Relaxed structures from a DFT study of interstitial Cu in Ge (Fd-3m)

They can include metastable forms and reference structures, such as a clean host or a free molecule. Learned potentials proposed many of the starting structures, and made any amorphous part.

A periodic cell (CuGe54, charge +1), relaxed in r2SCAN:
55
Lattice="8.5147 -8.5147 0 8.5147 0 8.5147 0 -8.5147 8.5147" pbc="T T T"
Ge 7.803 -6.379 2.131
Ge 4.972 -3.552 2.13
Ge 2.081 -0.752 2.085
Ge 6.384 -7.801 3.547
Ge 3.553 -4.969 3.55
Ge 9.224 -10.645 3.585
Ge 7.795 -9.214 4.964
Ge 4.968 -6.387 4.956
Ge 10.631 -6.391 4.966
Ge 2.139 -3.559 4.965
Ge 7.805 -3.555 4.958
Ge 4.963 -0.734 4.96
Ge 9.23 -13.472 6.402
Ge 6.399 -10.642 6.4
Ge 12.052 -10.649 6.403
Ge 3.551 -7.804 6.379
Ge 9.223 -7.817 6.402
Ge 6.385 -4.969 6.38
Ge 7.812 -12.059 7.804
Ge 4.967 -9.219 7.789
Ge 10.639 -9.231 7.806
Ge 2.138 -6.389 7.791
Ge 7.796 -6.389 7.79
Ge 13.474 -6.378 7.82
Ge 4.965 -3.56 7.793
Ge 10.599 -3.508 7.843
Ge 7.823 -0.731 7.83
Ge 9.22 -16.295 9.224
Ge 6.398 -13.47 9.23
Ge 12.055 -13.478 9.226
Ge 3.572 -10.642 9.228
Ge 9.226 -10.646 9.234
Ge 14.873 -10.641 9.224
Ge 6.396 -7.817 9.223
Ge 12.052 -7.816 9.229
Ge 9.221 -4.995 9.229
Ge 10.644 -12.065 10.635
Ge 7.808 -9.228 10.635
Ge 13.476 -9.221 10.646
Ge 4.968 -6.392 10.618
Ge 10.65 -6.391 10.645
Ge 7.845 -3.504 10.599
Ge 12.027 -16.366 12.027
Ge 14.944 -13.452 12.026
Ge 9.232 -13.476 12.061
Ge 12.059 -10.652 12.059
Ge 6.398 -10.646 12.059
Ge 9.231 -7.819 12.057
Cu 13.46 -14.882 13.485
Ge 13.488 -12.052 13.479
Ge 10.652 -9.227 13.472
Ge 7.832 -6.385 13.473
Ge 14.927 -16.344 14.932
Ge 9.216 -10.635 14.887
Ge 12.017 -13.435 14.953

A periodic cell (CuGe54, charge -1), relaxed in r2SCAN:
55
Lattice="8.5147 -8.5147 0 8.5147 0 8.5147 0 -8.5147 8.5147" pbc="T T T"
Ge 7.802 -6.384 2.11
Ge 4.972 -3.55 2.11
Ge 2.11 -0.725 2.11
Ge 6.383 -7.805 3.542
Ge 3.549 -4.971 3.541
Ge 9.218 -10.648 3.578
Ge 7.8 -9.222 4.968
Ge 4.967 -6.387 4.961
Ge 10.641 -6.377 4.956
Ge 2.132 -3.553 4.965
Ge 7.809 -3.549 4.963
Ge 4.977 -0.72 4.955
Ge 9.224 -13.497 6.389
Ge 6.367 -10.643 6.391
Ge 12.077 -10.65 6.388
Ge 3.547 -7.803 6.399
Ge 9.227 -7.795 6.385
Ge 6.388 -4.969 6.397
Ge 13.478 -6.386 7.739
Ge 7.803 -12.063 7.784
Ge 4.966 -9.222 7.814
Ge 10.649 -9.225 7.784
Ge 2.125 -6.387 7.814
Ge 7.814 -6.384 7.812
Ge 4.972 -3.548 7.815
Ge 10.593 -3.477 7.833
Ge 7.852 -0.752 7.816
Ge 9.223 -16.327 9.236
Ge 6.378 -13.492 9.205
Ge 12.062 -13.485 9.229
Ge 3.544 -10.636 9.244
Ge 9.228 -10.646 9.209
Ge 14.908 -10.643 9.239
Ge 6.391 -7.81 9.228
Ge 12.077 -7.796 9.204
Ge 9.222 -4.961 9.241
Ge 10.646 -12.054 10.636
Ge 7.819 -9.229 10.635
Ge 13.478 -9.226 10.621
Ge 4.965 -6.395 10.624
Ge 10.649 -6.389 10.614
Ge 7.804 -3.545 10.641
Ge 12.033 -16.353 12.055
Ge 9.221 -13.475 12.057
Ge 14.914 -13.476 12.066
Ge 6.397 -10.653 12.058
Ge 12.061 -10.632 12.07
Ge 9.245 -7.811 12.061
Cu 13.451 -14.89 13.513
Ge 13.467 -12.056 13.474
Ge 10.647 -9.225 13.474
Ge 7.824 -6.4 13.463
Ge 14.935 -16.354 14.931
Ge 9.223 -10.638 14.917
Ge 12.006 -13.439 14.958

A periodic cell (CuGe54, atomic moments summing to 0.5 μB), relaxed in r2SCAN:
55
Lattice="8.5147 -8.5147 0 8.5147 0 8.5147 0 -8.5147 8.5147" pbc="T T T"
Ge 7.804 -6.384 2.123
Ge 4.97 -3.549 2.122
Ge 2.094 -0.74 2.086
Ge 6.384 -7.806 3.546
Ge 3.549 -4.97 3.546
Ge 9.223 -10.645 3.575
Ge 7.8 -9.222 4.966
Ge 4.968 -6.387 4.959
Ge 10.638 -6.389 4.961
Ge 2.134 -3.554 4.964
Ge 7.806 -3.551 4.963
Ge 4.965 -0.722 4.958
Ge 9.226 -13.482 6.396
Ge 6.385 -10.644 6.396
Ge 12.062 -10.649 6.396
Ge 3.55 -7.803 6.39
Ge 9.224 -7.809 6.396
Ge 6.386 -4.969 6.39
Ge 7.808 -12.061 7.799
Ge 4.969 -9.22 7.801
Ge 10.643 -9.229 7.799
Ge 2.133 -6.386 7.803
Ge 7.803 -6.388 7.802
Ge 13.477 -6.384 7.785
Ge 4.967 -3.554 7.804
Ge 10.598 -3.494 7.829
Ge 7.838 -0.74 7.816
Ge 9.22 -16.311 9.224
Ge 6.388 -13.48 9.223
Ge 12.06 -13.481 9.232
Ge 3.558 -10.641 9.23
Ge 9.227 -10.646 9.225
Ge 14.892 -10.639 9.225
Ge 6.393 -7.813 9.231
Ge 12.063 -7.808 9.222
Ge 9.226 -4.977 9.229
Ge 10.644 -12.059 10.638
Ge 7.814 -9.229 10.638
Ge 13.478 -9.227 10.636
Ge 4.967 -6.393 10.631
Ge 10.646 -6.39 10.632
Ge 7.831 -3.519 10.608
Ge 12.021 -16.366 12.037
Ge 14.94 -13.451 12.039
Ge 9.226 -13.476 12.063
Ge 6.396 -10.647 12.062
Ge 12.06 -10.644 12.068
Ge 9.234 -7.814 12.063
Cu 13.456 -14.883 13.483
Ge 13.48 -12.059 13.478
Ge 10.649 -9.225 13.476
Ge 7.821 -6.389 13.469
Ge 14.924 -16.344 14.934
Ge 9.22 -10.637 14.903
Ge 12.017 -13.446 14.955

A periodic cell (CuGe54, charge +1), relaxed in r2SCAN:
55
Lattice="8.5147 -8.5147 0 8.5147 0 8.5147 0 -8.5147 8.5147" pbc="T T T"
Ge 7.826 -6.415 2.139
Ge 2.137 -0.73 2.123
Ge 4.952 -3.553 2.171
Ge 9.219 -10.648 3.548
Ge 6.336 -7.758 3.563
Ge 3.528 -4.947 3.61
Ge 7.773 -9.206 4.895
Ge 10.723 -6.381 4.898
Ge 4.943 -6.369 5.014
Ge 7.831 -3.566 4.969
Ge 2.104 -3.525 5.007
Ge 5.001 -0.723 4.959
Ge 9.231 -13.522 6.4
Ge 6.315 -10.72 6.37
Ge 12.104 -10.643 6.397
Ge 3.553 -7.844 6.401
Ge 9.291 -7.725 6.364
Ge 6.416 -4.973 6.402
Cu 8.55 -9.964 7.085
Ge 7.779 -12.176 7.847
Ge 4.962 -9.265 7.804
Ge 10.762 -9.185 7.837
Ge 2.138 -6.423 7.802
Ge 7.837 -6.387 7.807
Ge 13.502 -6.408 7.793
Ge 4.999 -3.554 7.801
Ge 10.656 -3.567 7.808
Ge 7.823 -0.731 7.802
Ge 9.234 -16.344 9.232
Ge 12.115 -13.533 9.192
Ge 3.552 -10.671 9.243
Ge 14.92 -10.652 9.233
Ge 6.438 -7.863 9.191
Ge 9.242 -4.974 9.242
Ge 6.339 -13.529 9.302
Ge 9.283 -10.693 9.303
Ge 12.109 -7.754 9.307
Ge 10.719 -12.141 10.64
Ge 5.017 -6.442 10.592
Ge 7.815 -3.561 10.638
Ge 7.834 -9.254 10.651
Ge 13.504 -9.247 10.654
Ge 10.644 -6.369 10.688
Ge 12.112 -16.355 12.032
Ge 14.93 -13.538 12.032
Ge 9.239 -13.494 12.062
Ge 6.416 -10.664 12.078
Ge 12.074 -10.662 12.066
Ge 9.244 -7.834 12.078
Ge 13.476 -12.147 13.419
Ge 10.657 -9.254 13.483
Ge 7.82 -6.417 13.474
Ge 14.925 -16.342 14.909
Ge 12.077 -13.501 14.921
Ge 9.243 -10.665 14.913

A periodic cell (CuGe54, charge +1), relaxed in r2SCAN:
55
Lattice="8.5147 -8.5147 0 8.5147 0 8.5147 0 -8.5147 8.5147" pbc="T T T"
Ge 7.791 -6.417 2.129
Ge 4.96 -3.575 2.11
Ge 2.151 -0.732 2.08
Ge 9.235 -10.626 3.528
Ge 6.381 -7.833 3.558
Ge 3.561 -4.986 3.556
Ge 4.943 -0.74 4.94
Ge 7.791 -9.26 4.962
Ge 4.962 -6.418 4.963
Ge 10.616 -6.419 4.964
Ge 7.782 -3.579 4.961
Ge 2.211 -3.534 5.002
Ge 9.23 -13.532 6.439
Ge 6.383 -10.701 6.367
Ge 3.551 -7.862 6.362
Ge 9.199 -7.835 6.388
Ge 6.368 -4.993 6.388
Ge 12.071 -10.604 6.458
Ge 7.787 -12.1 7.802
Ge 4.965 -9.281 7.767
Ge 10.599 -9.223 7.84
Ge 2.15 -6.461 7.793
Ge 7.776 -6.421 7.789
Ge 13.421 -6.401 7.844
Ge 4.943 -3.592 7.806
Ge 10.622 -3.577 7.79
Ge 7.798 -0.744 7.812
Ge 9.207 -16.344 9.229
Ge 6.378 -13.517 9.233
Ge 12.033 -13.516 9.227
Ge 3.549 -10.686 9.2
Ge 9.201 -10.688 9.235
Ge 14.803 -10.601 9.211
Ge 6.373 -7.862 9.199
Ge 9.183 -4.984 9.204
Ge 11.993 -7.796 9.279
Ge 7.737 -3.528 10.539
Ge 10.616 -12.105 10.642
Ge 7.775 -9.269 10.628
Ge 4.934 -6.463 10.593
Ge 13.417 -9.215 10.678
Ge 10.569 -6.374 10.689
Ge 12.035 -16.345 12.068
Ge 9.202 -13.514 12.073
Ge 14.804 -13.541 12.052
Ge 6.368 -10.68 12.065
Ge 12.025 -10.685 12.071
Ge 9.173 -7.861 12.08
Cu 8.694 -4.525 12.549
Ge 13.444 -12.098 13.482
Ge 10.613 -9.266 13.476
Ge 7.716 -6.512 13.536
Ge 12.032 -13.518 14.904
Ge 9.197 -10.679 14.903
Ge 14.801 -16.392 14.985

A periodic cell (CuGe54, atomic moments summing to 0.5 μB), relaxed in r2SCAN:
55
Lattice="8.5147 -8.5147 0 8.5147 0 8.5147 0 -8.5147 8.5147" pbc="T T T"
Ge 7.788 -6.388 2.116
Ge 4.95 -3.569 2.126
Ge 2.132 -0.702 2.092
Ge 9.129 -10.56 3.48
Ge 6.378 -7.809 3.544
Ge 3.509 -4.962 3.571
Ge 10.636 -6.397 4.948
Ge 7.801 -3.56 4.942
Ge 2.027 -3.482 4.863
Ge 4.957 -0.725 4.944
Ge 7.766 -9.207 4.952
Ge 4.951 -6.385 4.963
Ge 9.213 -13.491 6.363
Ge 6.384 -10.669 6.374
Ge 12.045 -10.661 6.364
Ge 3.546 -7.859 6.375
Ge 9.225 -7.823 6.378
Ge 6.405 -4.971 6.399
Cu 3.473 -4.81 6.375
Ge 7.796 -12.084 7.786
Ge 4.969 -9.263 7.788
Ge 10.631 -9.249 7.791
Ge 2.119 -6.43 7.782
Ge 7.811 -6.413 7.8
Ge 13.47 -6.399 7.795
Ge 10.637 -3.561 7.791
Ge 5.028 -3.508 7.824
Ge 7.806 -0.709 7.762
Ge 9.198 -16.327 9.227
Ge 6.372 -13.492 9.223
Ge 12.075 -13.493 9.215
Ge 3.541 -10.662 9.225
Ge 9.21 -10.664 9.213
Ge 6.382 -7.834 9.211
Ge 12.047 -7.819 9.217
Ge 9.223 -4.98 9.222
Ge 14.925 -10.594 9.259
Ge 10.638 -12.079 10.612
Ge 7.794 -9.25 10.627
Ge 13.466 -9.214 10.643
Ge 4.971 -6.41 10.619
Ge 10.633 -6.402 10.637
Ge 7.787 -3.568 10.617
Ge 9.222 -13.492 12.047
Ge 14.891 -13.498 12.05
Ge 12.056 -10.668 12.041
Ge 12.057 -16.327 12.052
Ge 6.375 -10.66 12.056
Ge 9.212 -7.831 12.05
Ge 10.636 -9.253 13.447
Ge 13.472 -12.081 13.46
Ge 7.797 -6.407 13.454
Ge 14.884 -16.328 14.887
Ge 12.055 -13.496 14.895
Ge 9.22 -10.661 14.889

A periodic cell (CuGe54, atomic moments summing to 0.5 μB), relaxed in r2SCAN:
55
Lattice="8.5147 -8.5147 0 8.5147 0 8.5147 0 -8.5147 8.5147" pbc="T T T"
Ge 7.819 -6.392 2.136
Ge 2.143 -0.725 2.136
Ge 4.948 -3.56 2.165
Ge 6.314 -7.741 3.524
Ge 9.218 -10.642 3.564
Ge 3.524 -4.952 3.613
Ge 7.761 -9.177 4.864
Ge 4.945 -6.372 4.971
Ge 10.658 -6.4 4.97
Ge 7.812 -3.559 4.976
Ge 2.087 -3.507 5.029
Ge 4.986 -0.726 4.973
Ge 9.224 -13.536 6.419
Ge 6.4 -10.655 6.391
Ge 12.106 -10.65 6.427
Ge 3.568 -7.827 6.402
Ge 9.242 -7.822 6.394
Ge 6.404 -4.994 6.401
Cu 9.053 -10.458 6.547
Ge 7.781 -12.151 7.845
Ge 4.99 -9.239 7.81
Ge 2.151 -6.422 7.818
Ge 7.818 -6.416 7.813
Ge 13.49 -6.392 7.802
Ge 4.994 -3.582 7.822
Ge 10.654 -3.557 7.817
Ge 7.815 -0.721 7.817
Ge 10.748 -9.192 7.858
Ge 9.234 -16.336 9.249
Ge 12.074 -13.504 9.241
Ge 3.566 -10.654 9.24
Ge 9.242 -10.658 9.248
Ge 14.915 -10.657 9.242
Ge 6.393 -7.817 9.243
Ge 9.235 -4.986 9.235
Ge 6.354 -13.507 9.288
Ge 12.099 -7.762 9.302
Ge 7.816 -9.236 10.645
Ge 7.816 -3.568 10.648
Ge 10.661 -12.083 10.652
Ge 13.486 -9.245 10.65
Ge 4.977 -6.402 10.659
Ge 10.653 -6.369 10.68
Ge 12.076 -16.339 12.082
Ge 9.234 -13.491 12.081
Ge 14.913 -13.496 12.079
Ge 6.399 -10.657 12.07
Ge 12.068 -10.655 12.08
Ge 9.235 -7.822 12.07
Ge 13.494 -12.076 13.484
Ge 10.65 -9.235 13.491
Ge 7.813 -6.411 13.481
Ge 14.91 -16.333 14.919
Ge 12.07 -13.49 14.914
Ge 9.233 -10.655 14.918

A periodic cell (CuGe128, charge +1), relaxed in r2SCAN:
129
Lattice="11.353 -11.353 0 11.353 0 11.353 0 -11.353 11.353" pbc="T T T"
Ge 10.647 -9.223 2.116
Ge 7.809 -6.379 2.122
Ge 4.963 -3.543 2.135
Ge 2.119 -0.701 2.14
Ge 9.227 -10.645 3.526
Ge 6.332 -7.751 3.525
Ge 3.533 -4.952 3.549
Ge 12.052 -13.471 3.559
Ge 7.775 -9.193 4.879
Ge 10.696 -6.36 4.913
Ge 10.631 -12.049 4.981
Ge 13.497 -9.224 4.964
Ge 4.943 -6.362 4.984
Ge 2.12 -3.539 4.976
Ge 7.81 -3.542 4.968
Ge 4.977 -0.705 4.966
Ge 12.059 -16.329 6.379
Ge 9.227 -13.502 6.383
Ge 14.91 -13.477 6.379
Ge 6.29 -10.673 6.358
Ge 12.085 -10.645 6.383
Ge 3.529 -7.799 6.385
Ge 9.256 -7.707 6.358
Ge 6.38 -4.948 6.385
Cu 8.517 -9.932 7.094
Ge 10.647 -14.917 7.804
Ge 7.771 -12.153 7.834
Ge 13.497 -12.066 7.805
Ge 4.941 -9.218 7.809
Ge 10.736 -9.188 7.834
Ge 16.324 -9.219 7.804
Ge 2.118 -6.386 7.812
Ge 7.8 -6.359 7.809
Ge 13.489 -6.378 7.803
Ge 4.967 -3.536 7.811
Ge 10.642 -3.542 7.804
Ge 7.806 -0.705 7.803
Ge 12.05 -19.157 9.225
Ge 9.217 -16.323 9.221
Ge 14.907 -16.326 9.216
Ge 12.083 -13.503 9.205
Ge 17.738 -13.467 9.224
Ge 3.532 -10.641 9.229
Ge 14.904 -10.636 9.22
Ge 6.397 -7.815 9.211
Ge 9.223 -4.95 9.229
Ge 6.332 -13.504 9.278
Ge 9.252 -10.669 9.314
Ge 12.087 -7.75 9.279
Ge 10.638 -17.736 10.644
Ge 13.493 -14.911 10.641
Ge 16.318 -12.055 10.644
Ge 2.118 -9.22 10.644
Ge 19.156 -9.222 10.64
Ge 4.976 -6.394 10.632
Ge 16.319 -6.383 10.646
Ge 7.801 -3.536 10.643
Ge 13.479 -3.545 10.649
Ge 10.642 -0.708 10.635
Ge 7.807 -14.91 10.652
Ge 10.695 -12.113 10.665
Ge 4.941 -12.046 10.669
Ge 7.801 -9.22 10.666
Ge 13.492 -9.226 10.652
Ge 10.627 -6.36 10.669
Ge 17.744 -16.325 12.05
Ge 12.059 -22 12.056
Ge 9.22 -19.158 12.058
Ge 14.908 -19.163 12.05
Ge 6.377 -16.316 12.067
Ge 12.063 -16.321 12.056
Ge 3.532 -13.48 12.078
Ge 9.219 -13.486 12.068
Ge 14.903 -13.482 12.055
Ge 20.582 -13.478 12.057
Ge 6.381 -10.642 12.076
Ge 12.068 -10.637 12.068
Ge 17.74 -10.639 12.059
Ge 9.223 -7.8 12.076
Ge 14.898 -7.795 12.066
Ge 12.06 -4.951 12.078
Ge 13.494 -17.738 13.466
Ge 10.651 -14.9 13.478
Ge 16.319 -14.913 13.466
Ge 7.809 -12.06 13.486
Ge 13.483 -12.069 13.477
Ge 19.158 -12.066 13.47
Ge 4.968 -9.216 13.487
Ge 10.642 -9.228 13.486
Ge 16.313 -9.227 13.474
Ge 7.798 -6.385 13.486
Ge 13.477 -6.382 13.487
Ge 10.636 -3.538 13.494
Ge 14.909 -21.997 14.899
Ge 12.087 -19.172 14.877
Ge 17.737 -19.153 14.907
Ge 9.22 -16.308 14.891
Ge 14.902 -16.321 14.895
Ge 20.578 -16.327 14.9
Ge 6.389 -13.48 14.9
Ge 12.063 -13.48 14.899
Ge 17.753 -13.506 14.877
Ge 9.224 -10.642 14.905
Ge 14.891 -10.639 14.892
Ge 12.062 -7.807 14.9
Ge 16.317 -17.735 16.321
Ge 13.484 -14.902 16.313
Ge 19.159 -14.914 16.318
Ge 10.646 -12.063 16.318
Ge 16.295 -12.114 16.266
Ge 7.806 -9.222 16.32
Ge 13.475 -9.229 16.321
Ge 10.639 -6.396 16.319
Ge 17.742 -21.99 17.738
Ge 14.903 -19.155 17.74
Ge 20.573 -19.159 17.74
Ge 12.068 -16.31 17.742
Ge 17.737 -16.322 17.741
Ge 9.226 -13.475 17.738
Ge 14.891 -13.486 17.741
Ge 12.056 -10.644 17.74
Ge 19.154 -17.743 19.158
Ge 16.313 -14.906 19.155
Ge 13.477 -12.061 19.157
Ge 10.637 -9.225 19.158
Ge 20.573 -21.994 20.576
Ge 17.735 -19.154 20.58
Ge 14.898 -16.315 20.583
Ge 12.063 -13.482 20.577

A periodic cell (CuGe128, charge +1), relaxed in r2SCAN:
129
Lattice="11.353 -11.353 0 11.353 0 11.353 0 -11.353 11.353" pbc="T T T"
Ge 10.645 -9.221 2.125
Ge 7.808 -6.384 2.124
Ge 4.974 -3.545 2.125
Ge 2.138 -0.698 2.119
Ge 6.386 -7.798 3.547
Ge 3.553 -4.96 3.547
Ge 12.098 -13.414 3.613
Ge 9.223 -10.63 3.551
Ge 10.625 -12.034 4.993
Ge 7.801 -9.217 4.962
Ge 13.477 -9.22 4.971
Ge 4.968 -6.38 4.963
Ge 10.641 -6.385 4.964
Ge 2.138 -3.551 4.975
Ge 7.804 -3.547 4.962
Ge 4.967 -0.708 4.969
Ge 12.065 -16.318 6.392
Ge 9.223 -13.483 6.398
Ge 14.899 -13.474 6.394
Ge 6.391 -10.649 6.379
Ge 12.064 -10.63 6.406
Ge 3.553 -7.807 6.38
Ge 9.227 -7.808 6.384
Ge 6.388 -4.964 6.384
Ge 10.643 -14.903 7.806
Ge 7.801 -12.064 7.804
Ge 13.478 -12.06 7.813
Ge 4.968 -9.233 7.789
Ge 10.641 -9.212 7.817
Ge 16.318 -9.219 7.813
Ge 2.132 -6.392 7.797
Ge 7.804 -6.39 7.789
Ge 13.472 -6.381 7.814
Ge 4.958 -3.555 7.797
Ge 10.648 -3.543 7.787
Ge 7.811 -0.7 7.798
Ge 12.065 -19.157 9.225
Ge 9.227 -16.321 9.229
Ge 14.893 -16.32 9.223
Ge 6.387 -13.483 9.228
Ge 12.06 -13.486 9.229
Ge 17.676 -13.42 9.196
Ge 9.226 -10.65 9.222
Ge 3.552 -10.646 9.22
Ge 14.882 -10.625 9.232
Ge 6.398 -7.823 9.206
Ge 12.048 -7.786 9.244
Ge 9.218 -4.959 9.2
Ge 7.761 -3.503 10.548
Ge 10.646 -17.739 10.64
Ge 7.808 -14.9 10.64
Ge 13.478 -14.905 10.644
Ge 4.967 -12.062 10.638
Ge 10.641 -12.066 10.641
Ge 2.132 -9.226 10.632
Ge 7.801 -9.24 10.632
Ge 19.164 -9.221 10.643
Ge 4.95 -6.428 10.601
Ge 16.325 -6.385 10.642
Ge 13.499 -3.542 10.633
Ge 10.686 -0.694 10.6
Ge 16.292 -12.034 10.664
Ge 13.468 -9.21 10.651
Ge 10.622 -6.363 10.663
Ge 17.665 -16.344 12.046
Ge 20.603 -13.413 12.045
Ge 12.067 -21.989 12.064
Ge 9.228 -19.156 12.064
Ge 14.891 -19.161 12.066
Ge 6.39 -16.318 12.063
Ge 12.058 -16.32 12.066
Ge 3.554 -13.481 12.066
Ge 9.223 -13.483 12.065
Ge 14.89 -13.485 12.067
Ge 6.385 -10.649 12.065
Ge 12.062 -10.649 12.062
Ge 17.743 -10.634 12.066
Ge 9.218 -7.835 12.065
Ge 14.907 -7.804 12.063
Ge 12.093 -4.96 12.066
Cu 8.709 -4.47 12.568
Ge 13.475 -17.739 13.48
Ge 10.64 -14.899 13.48
Ge 16.307 -14.897 13.488
Ge 7.802 -12.065 13.479
Ge 13.477 -12.064 13.481
Ge 19.157 -12.051 13.486
Ge 4.955 -9.233 13.472
Ge 10.646 -9.239 13.482
Ge 16.323 -9.22 13.48
Ge 7.757 -6.491 13.522
Ge 13.498 -6.389 13.482
Ge 10.745 -3.502 13.521
Ge 14.898 -21.994 14.913
Ge 12.06 -19.158 14.906
Ge 9.223 -16.319 14.902
Ge 14.886 -16.317 14.904
Ge 6.384 -13.479 14.906
Ge 12.056 -13.479 14.903
Ge 17.744 -13.485 14.898
Ge 9.216 -10.646 14.902
Ge 14.907 -10.649 14.894
Ge 12.079 -7.823 14.887
Ge 17.671 -19.194 14.967
Ge 20.596 -16.337 14.967
Ge 16.292 -17.719 16.346
Ge 13.475 -14.895 16.318
Ge 19.154 -14.895 16.329
Ge 10.638 -12.06 16.317
Ge 16.324 -12.065 16.311
Ge 7.809 -9.23 16.331
Ge 13.493 -9.233 16.313
Ge 10.682 -6.423 16.328
Ge 17.731 -21.993 17.748
Ge 20.577 -19.159 17.747
Ge 12.063 -16.323 17.736
Ge 9.218 -13.481 17.736
Ge 14.906 -13.484 17.733
Ge 12.065 -10.645 17.733
Ge 14.887 -19.16 17.758
Ge 17.741 -16.318 17.751
Ge 13.491 -12.061 19.143
Ge 19.162 -17.737 19.159
Ge 16.321 -14.897 19.156
Ge 10.653 -9.224 19.152
Ge 20.579 -21.989 20.575
Ge 17.744 -19.156 20.582
Ge 14.908 -16.322 20.577
Ge 12.081 -13.493 20.558

A periodic cell (CuGe54, charge +1), relaxed in r2SCAN:
55
Lattice="8.5147 -8.5147 0 8.5147 0 8.5147 0 -8.5147 8.5147" pbc="T T T"
Ge 7.824 -6.345 2.114
Ge 4.967 -3.494 2.143
Ge 2.141 -0.657 2.115
Ge 9.254 -10.644 3.501
Ge 6.4 -7.751 3.539
Ge 3.559 -4.927 3.554
Ge 7.778 -9.264 4.882
Ge 10.624 -6.332 4.922
Ge 4.966 -6.357 4.955
Ge 2.138 -3.513 4.959
Ge 7.788 -3.492 4.979
Ge 4.955 -0.652 4.977
Ge 9.122 -7.814 6.337
Ge 9.239 -13.442 6.388
Ge 6.399 -10.604 6.411
Ge 12.057 -10.596 6.385
Ge 3.556 -7.764 6.392
Ge 6.364 -4.923 6.378
Cu 11.06 -6.735 7.409
Ge 7.823 -12.027 7.798
Ge 4.974 -9.177 7.8
Ge 10.625 -9.217 7.818
Ge 7.764 -6.361 7.781
Ge 2.138 -6.343 7.796
Ge 13.539 -6.335 7.826
Ge 4.952 -3.509 7.791
Ge 10.691 -3.474 7.774
Ge 7.823 -0.663 7.79
Ge 9.238 -16.277 9.218
Ge 12.061 -13.438 9.226
Ge 3.568 -10.591 9.237
Ge 14.951 -10.649 9.187
Ge 6.378 -7.77 9.245
Ge 9.284 -4.977 9.161
Ge 6.404 -13.405 9.26
Ge 9.193 -10.602 9.264
Ge 12.126 -7.83 9.326
Ge 10.644 -12.024 10.636
Ge 4.959 -6.342 10.636
Ge 7.86 -3.559 10.58
Ge 13.57 -9.267 10.662
Ge 7.79 -9.174 10.665
Ge 10.669 -6.372 10.655
Ge 14.95 -13.461 12.023
Ge 12.063 -16.274 12.067
Ge 9.194 -13.406 12.068
Ge 6.371 -10.588 12.09
Ge 12.055 -10.604 12.061
Ge 9.228 -7.768 12.078
Ge 13.568 -11.987 13.399
Ge 10.656 -9.178 13.479
Ge 7.817 -6.347 13.484
Ge 12.135 -13.359 14.846
Ge 14.91 -16.281 14.902
Ge 9.235 -10.595 14.895

A periodic cell (CuGe54, charge +1), relaxed in r2SCAN:
55
Lattice="8.5147 -8.5147 0 8.5147 0 8.5147 0 -8.5147 8.5147" pbc="T T T"
Ge 7.788 -6.411 2.108
Ge 4.952 -3.575 2.126
Ge 2.105 -0.723 2.099
Ge 9.238 -10.677 3.539
Ge 6.377 -7.819 3.548
Ge 3.545 -4.991 3.558
Ge 7.817 -9.244 4.93
Ge 10.667 -6.319 4.874
Ge 4.957 -0.716 4.948
Ge 4.964 -6.409 4.959
Ge 2.128 -3.574 4.958
Ge 7.785 -3.56 4.953
Ge 6.335 -10.75 6.317
Ge 9.311 -7.767 6.33
Ge 9.223 -13.515 6.367
Ge 12.071 -10.668 6.366
Ge 3.545 -7.823 6.374
Ge 6.384 -4.995 6.378
Cu 7.482 -8.936 7.538
Ge 7.772 -12.12 7.766
Ge 4.928 -9.258 7.8
Ge 10.681 -9.217 7.769
Ge 2.116 -6.415 7.782
Ge 7.811 -6.383 7.81
Ge 13.473 -6.403 7.787
Ge 4.973 -3.564 7.78
Ge 10.616 -3.553 7.787
Ge 7.79 -0.722 7.781
Ge 9.204 -16.335 9.206
Ge 6.361 -13.506 9.23
Ge 11.991 -13.433 9.18
Ge 3.528 -10.684 9.238
Ge 14.892 -10.653 9.208
Ge 9.144 -10.585 9.151
Ge 12.067 -7.808 9.232
Ge 9.24 -4.978 9.245
Ge 6.282 -7.737 9.31
Ge 10.567 -12.009 10.577
Ge 7.74 -9.197 10.646
Ge 13.485 -9.236 10.626
Ge 10.645 -6.406 10.645
Ge 7.795 -3.552 10.618
Ge 4.855 -6.299 10.661
Ge 12.041 -16.349 12.045
Ge 9.188 -13.454 12.01
Ge 14.902 -13.483 12.049
Ge 12.009 -10.63 12.015
Ge 6.361 -10.664 12.061
Ge 9.21 -7.812 12.058
Ge 13.39 -12.107 13.395
Ge 10.624 -9.23 13.469
Ge 7.785 -6.403 13.463
Ge 14.886 -16.332 14.891
Ge 12.046 -13.489 14.917
Ge 9.204 -10.652 14.886

A periodic cell (CuGe54, charge +1), relaxed in HSE06:
55
Lattice="8.5147 -8.5147 0 8.5147 0 8.5147 0 -8.5147 8.5147" pbc="T T T"
Ge 7.826 -6.409 2.136
Ge 2.138 -0.728 2.121
Ge 4.954 -3.553 2.166
Ge 9.229 -10.652 3.547
Ge 6.346 -7.767 3.555
Ge 3.532 -4.954 3.601
Ge 7.78 -9.208 4.89
Ge 10.721 -6.383 4.904
Ge 4.952 -6.375 5.002
Ge 7.831 -3.566 4.968
Ge 2.114 -3.533 5.005
Ge 4.998 -0.724 4.961
Ge 9.232 -13.522 6.397
Ge 6.309 -10.715 6.363
Ge 12.102 -10.645 6.398
Ge 3.552 -7.837 6.398
Ge 9.29 -7.728 6.361
Ge 6.41 -4.972 6.399
Cu 8.548 -9.967 7.085
Ge 7.776 -12.181 7.844
Ge 4.965 -9.26 7.805
Ge 10.76 -9.189 7.842
Ge 2.138 -6.42 7.804
Ge 7.832 -6.386 7.805
Ge 13.502 -6.406 7.796
Ge 4.996 -3.555 7.805
Ge 10.657 -3.568 7.806
Ge 7.822 -0.729 7.803
Ge 9.233 -16.342 9.234
Ge 12.11 -13.531 9.2
Ge 3.552 -10.669 9.241
Ge 14.92 -10.652 9.234
Ge 6.433 -7.856 9.203
Ge 9.243 -4.976 9.241
Ge 6.342 -13.526 9.298
Ge 9.281 -10.698 9.308
Ge 12.106 -7.76 9.299
Ge 10.717 -12.137 10.646
Ge 5.013 -6.434 10.605
Ge 7.819 -3.559 10.637
Ge 7.835 -9.255 10.655
Ge 13.501 -9.245 10.652
Ge 10.644 -6.374 10.681
Ge 12.109 -16.356 12.037
Ge 14.935 -13.531 12.037
Ge 9.24 -13.497 12.065
Ge 6.411 -10.665 12.079
Ge 12.077 -10.661 12.067
Ge 9.244 -7.832 12.081
Ge 13.475 -12.145 13.422
Ge 10.657 -9.255 13.484
Ge 7.819 -6.417 13.477
Ge 14.922 -16.342 14.911
Ge 12.078 -13.502 14.919
Ge 9.241 -10.665 14.914
